Relaxed structures: NiCuAl2

Films of NiCuAl2 with (110) faces were cut to different thicknesses. Each has the bulk's composition, and bare surfaces. The in-plane lattice was held at the bulk's, and all atoms relaxed.

The (110) surface of NiCuAl2 (P4/mmm), 4.1 Å film, relaxed in PBE (Quantum ESPRESSO):
8
Lattice="5.9804 0 0 0 4.1152 0 0 0 15.0598" pbc="T T F"
Al 1.419 0 6.453
Al 4.561 0 6.453
Cu 2.99 2.058 6.495
Ni 0 2.058 6.594
Ni 0 0 8.466
Cu 2.99 0 8.565
Al 1.419 2.058 8.607
Al 4.561 2.058 8.607

The (110) surface of NiCuAl2 (P4/mmm), 6.2 Å film, relaxed in PBE (Quantum ESPRESSO):
12
Lattice="5.9804 0 0 0 4.1152 0 0 0 17.1196" pbc="T T F"
Al 1.411 0 6.406
Al 4.569 0 6.406
Cu 2.99 2.058 6.459
Ni 0 2.058 6.617
Ni 0 0 8.56
Cu 2.99 0 8.56
Al 1.447 2.058 8.56
Al 4.533 2.058 8.56
Ni 0 2.058 10.503
Al 1.411 0 10.714
Al 4.569 0 10.714
Cu 2.99 2.058 10.661

The (110) surface of NiCuAl2 (P4/mmm), 8.2 Å film, relaxed in PBE (Quantum ESPRESSO):
16
Lattice="5.9804 0 0 0 4.1152 0 0 0 19.1794" pbc="T T F"
Al 1.423 0 6.41
Al 4.557 0 6.41
Cu 2.99 2.058 6.483
Ni 0 2.058 6.607
Al 1.437 2.058 8.545
Al 4.543 2.058 8.545
Ni 0 0 8.575
Cu 2.99 0 8.556
Al 1.437 0 10.635
Al 4.543 0 10.635
Ni 0 2.058 10.604
Cu 2.99 2.058 10.623
Ni 0 0 12.573
Cu 2.99 0 12.696
Al 1.423 2.058 12.77
Al 4.557 2.058 12.77
